Relaxed structures: SnGe2N4

The amount of C in SnGe2N4 was varied, by putting it in place of one N atom (next to 3 Ge and 1 Sn) in cells of 28 and 14 atoms. In each cell the atoms and the lattice relaxed.

C substituting for N (next to 3 Ge and 1 Sn) in SnGe2N4 (Imma), 6.25% C, spin-polarized, relaxed in PBEsol (VASP):
28
Lattice="-6.0133 0 0 0 -6.0761 -0.024 0 0.0338 8.5357" pbc="T T T"
Sn 0 -0.013 0.004
N -4.525 -4.564 0.074
N -1.489 -4.564 0.074
Ge -3.007 -1.527 0.999
N 0 -5.97 2.128
C -3.007 -5.948 2.075
Ge -4.505 -4.551 2.133
Ge -1.508 -4.551 2.133
N 0 -3.157 2.129
N -3.007 -3.132 2.104
Ge 0 -1.505 3.246
N -4.507 -4.519 4.168
N -1.506 -4.519 4.168
Sn -3.007 -3.007 4.248
Sn -3.007 -6.035 4.263
N -4.501 -1.496 4.376
N -1.512 -1.496 4.376
Ge 0 -4.528 5.289
N -3.007 -2.894 6.395
N 0 -2.898 6.373
Ge -4.515 -1.498 6.399
Ge -1.498 -1.498 6.399
N -3.007 -0.089 6.413
N 0 -0.09 6.393
Ge -3.007 -4.521 7.488
N -4.529 -1.504 8.399
N -1.484 -1.504 8.399
Sn 0 -3.015 8.515
